Relaxed structures: TiRhCoSn

Films of TiRhCoSn with (110) faces were cut to different thicknesses. Each has the bulk's composition, and bare surfaces. The in-plane lattice was held at the bulk's, and all atoms relaxed.

The (110) surface of TiRhCoSn (F-43m), 4.4 Å film, spin-polarized, not the ground state, relaxed in PBEsol:
8
Lattice="6.1631 0 0 0 4.358 0 0 0 15.179" pbc="T T F"
Sn 6.104 2.179 6.235
Rh 1.523 0 6.611
Ti 3.058 2.179 6.702
Co 4.723 0 6.792
Co 1.641 2.179 8.387
Ti 6.14 0 8.477
Rh 4.604 2.179 8.568
Sn 3.022 0 8.944

The (110) surface of TiRhCoSn (F-43m), 4.4 Å film, spin-polarized, not the ground state, relaxed in r2SCAN (doubtful):
8
Lattice="6.216 0 0 0 4.3954 0 0 0 15.179" pbc="T T F"
Sn 6.202 2.198 6.214
Rh 1.571 0 6.669
Co 4.649 0 6.671
Ti 3.119 2.198 6.663
Ti 0.011 0 8.516
Co 1.54 2.198 8.508
Rh 4.679 2.198 8.51
Sn 3.094 0 8.965

The (110) surface of TiRhCoSn (F-43m), 6.5 Å film, spin-polarized, not the ground state, relaxed in PBEsol:
12
Lattice="6.1631 0 0 0 4.358 0 0 0 17.358" pbc="T T F"
Sn 6.097 2.179 6.248
Rh 1.494 0 6.639
Ti 3.056 2.179 6.635
Co 4.708 0 6.742
Ti 0.022 0 8.679
Sn 3.09 0 8.679
Co 1.557 2.179 8.679
Rh 4.679 2.179 8.679
Co 4.708 0 10.616
Rh 1.494 0 10.719
Ti 3.056 2.179 10.723
Sn 6.097 2.179 11.11

The (110) surface of TiRhCoSn (F-43m), 6.5 Å film, spin-polarized, not the ground state, relaxed in r2SCAN (doubtful):
12
Lattice="6.216 0 0 0 4.3954 0 0 0 17.358" pbc="T T F"
Sn 6.188 2.198 6.258
Rh 1.54 0 6.63
Co 4.701 0 6.597
Ti 3.087 2.198 6.594
Ti 0.045 0 8.679
Sn 3.139 0 8.679
Co 1.515 2.198 8.679
Rh 4.675 2.198 8.679
Rh 1.54 0 10.728
Co 4.701 0 10.761
Ti 3.087 2.198 10.764
Sn 6.188 2.198 11.1

The (110) surface of TiRhCoSn (F-43m), 8.7 Å film, spin-polarized, not the ground state, relaxed in PBEsol:
16
Lattice="6.1631 0 0 0 4.358 0 0 0 19.537" pbc="T T F"
Sn 6.106 2.179 6.257
Ti 3.042 2.179 6.624
Rh 1.512 0 6.656
Co 4.709 0 6.783
Ti 0.009 0 8.624
Co 1.558 2.179 8.612
Rh 4.632 2.179 8.633
Sn 3.084 0 8.75
Sn 0.003 2.179 10.787
Rh 1.55 0 10.904
Co 4.64 0 10.925
Ti 3.091 2.179 10.913
Co 1.627 2.179 12.754
Ti 6.123 0 12.913
Rh 4.594 2.179 12.881
Sn 3.024 0 13.28
